Relaxed structures: KLaHf2O6

In KLaHf2O6, one La atom in 4 was replaced by Ca or Sc. All runs used one cell of 40 atoms, in which the atoms and the lattice relaxed.

Sc substituting for La in KLaHf2O6 (I-42m), 1 in 4, relaxed in PBEsol:
{"group": "I-4m2", "cell": {"a": 8.042, "c": 16.396}, "sites": [["Hf", "16j", 0.2472, 0.2517, 0.3768], ["K", "4e", 0, 0, 0.2443], ["K", "4f", 0, 0.5, 0.5037], ["La", "2b", 0, 0, 0.5], ["La", "2c", 0, 0.5, 0.25], ["La", "2d", 0, 0.5, 0.75], ["O", "8g", 0.2174, 0.2174, 0.5], ["O", "8h", 0.229, 0.271, 0.25], ["O", "8i", 0, 0.1799, 0.0891], ["O", "8i", 0, 0.203, 0.6277], ["O", "8i", 0, 0.2981, 0.8589], ["O", "8i", 0, 0.3168, 0.369], ["Sc", "2a", 0, 0, 0]]}
